SrCuSe2 (Cmcm)

SrCuSe2 was built from SrCuS2 (Cmcm) by replacing S by Se.

VASP relaxed the cell in r2SCAN, with PBE PAW potentials (Cu, Se, Sr_sv), a 500 eV cutoff, Gaussian smearing of 0.1 eV. A copy was also relaxed with PBEsol (VASP) and the machine-learned potential MACE-MPA-0.

Computing times, on virtual CPUs of a shared Intel Xeon server
Method | k-points | One run
r2SCAN (VASP) | 8×8×8 | not given
r2SCAN (GPAW) | 8×8×8 | 14 min on 8 CPUs
PBEsol (VASP) | 8×8×8 | not given
HSE06 (VASP) | 8×8×8 | not given
MACE-MPA-0 | n/a | under 1 s on 1 CPU
PBEsol+DMFT (w2dynamics) | 8×8×8 | not given
One run is the wall time to compute the 8-atom cell from scratch, at fixed geometry with those k-points, plus any analysis of its bands, orbitals and charges, which differs between methods. HSE06 (VASP) takes its exact exchange from every second k-point along each axis. DMFT's k-points and times are for primitive cells, which can have fewer atoms, and one run covers its bands and all the iterations of its loop.

The density of states is a broadened average over interpolated bands, and can be 20% or more from the value at the Fermi level itself.

The crystal is orthorhombic (Cmcm). Its primitive cell in fractional coordinates:
a, b, c = 4.3, 4.806, 10.407 Å; α, β, γ = 90°, 78.08°, 90°
Se 0.3178 0.75 0.3643
Se 0.6822 0.25 0.6357
Se 0.5483 0.75 0.9034
Se 0.4517 0.25 0.0966
Cu 0.4331 0.75 0.1337
Cu 0.5669 0.25 0.8663
Sr 0.1642 0.75 0.6717
Sr 0.8358 0.25 0.3283

Formation energy (eV/atom): r2SCAN gives −1.211, PBEsol gives −1.024, MACE-MPA-0 gives −1.031
Volume per atom (Å³): r2SCAN gives 26.30, PBEsol gives 25.43, MACE-MPA-0 gives 26.70
Bulk modulus (GPa): MACE-MPA-0 gives 38
Density of states at E_F (states/eV per atom): r2SCAN gives 0.14, PBEsol gives 0.14

It has no band gap in r2SCAN, and the states at the Fermi level are mainly Se p and Cu d. It has none in HSE06 either. Dynamical mean-field theory (PBEsol+DMFT in w2dynamics; U = 9.4 eV and J = 0.98 eV on Cu d; a static U of 3 eV on Se p) describes the paramagnet at 600 K. Such results depend on U and J, and some true Mott insulators stay metals. The paramagnet is a Fermi liquid. It has a mass enhancement of 1.0 and no large unscreened d moment.

At 0 K, MACE-MPA-0 finds no imaginary vibration in a supercell of 64 atoms.